Magnetic moments of DyNi8Ge5 (Pmmn)

The starting structure is that of EuCo8P5 (Pmmn), with Eu replaced by Dy, Co replaced by Ni, and P replaced by Ge.

VASP relaxed the atoms and the lattice in PBE, with PBE PAW potentials (Ni_pv, Ge_d, Dy_3), a 520 eV cutoff, Gaussian smearing of 0.1 eV and 7×3×3 k-points along the computed cell's own vectors. The spins are collinear and spin–orbit coupling is left out, so no moment has an orbital part. An atom's moment is the part within a sphere round it, so the atoms' moments needn't add up to the cell's.

Computing times, on virtual CPUs of a shared Intel Xeon server
Method | k-points | Work | Runs | Total CPU time
PBE (VASP) | 7×3×3 | 1 cell of 28 atoms, relaxed | 4 | 8.5 h
A total includes any relaxation, mostly from another method's geometry, and further runs for band edges, spin states, other properties or references, whose cells and meshes can differ.

The 4f electrons of Dy are frozen in the core, as in Dy³⁺, so no computed moment includes theirs. By Hund's rules the free ion has 10 μB, from spin and orbit together, and a crystal's field can lower that. The PBE formation energy is against the pure elements, each relaxed by the same method, and has no fitted corrections. In a test on known compounds, such values lay typically 0.05 eV per atom from measured enthalpies, and over 0.18 in one case of ten. It doesn't show whether the crystal is stable against other compounds.

The crystal is orthorhombic (Pmmn). Its 28-atom cell in extended XYZ format, in Å:
28
Lattice="3.6788 0 0 0 10.629 0 0 0 9.9927" pbc="T T T"
Ni 0 1.815 4.775
Ni 0 5.314 5.413
Ni 1.839 2.71 1.161
Ni 1.839 3.5 5.217
Ni 1.839 5.314 1.506
Ni 1.839 1.522 6.974
Ni 1.839 0 4.58
Ni 0 6.836 3.019
Ni 0 0 8.487
Ni 0 3.793 3.019
Ni 1.839 7.129 5.217
Ni 1.839 9.107 6.974
Ni 0 2.605 8.832
Ni 1.839 7.919 1.161
Ni 0 8.814 4.775
Ni 0 8.024 8.832
Ge 0 7.322 6.675
Ge 0 4.053 0.588
Ge 0 0 6.194
Ge 1.839 2.008 3.317
Ge 1.839 1.261 9.405
Ge 1.839 8.621 3.317
Ge 0 6.576 0.588
Ge 0 3.307 6.675
Ge 1.839 5.314 3.798
Ge 1.839 9.368 9.405
Dy 1.839 5.314 8.259
Dy 0 0 1.734

Spin moments in μB, without the 4f electrons of Dy, in the same order of atoms:
PBE: 0.00 0.00 0.00 0.00 0.00 0.00 0.00 0.00 0.00 0.00 0.00 0.00 0.00 0.00 0.00 0.00 0.00 0.00 0.00 0.00 0.00 0.00 0.00 0.00 0.00 0.00 0.00 0.00

Property | Method and value
Net spin moment of the 28-atom cell, without the 4f electrons of Dy | PBE gives 0.00 μB
Formation energy | PBE gives −0.394 eV/atom
Volume | PBE gives 13.95 Å³ per atom

In PBE the state given has no atom with a moment of 0.1 μB or more, and no gap or one of under 0.1 eV. Its spins started with sizes of 1.5 μB on Ni. The crystal was relaxed from a start with parallel spins. No antiparallel start was tried, and one might keep its moments. The relaxation kept the symmetry of the atoms and their starting spins. Any distortions of under 0.02 Å were then averaged out.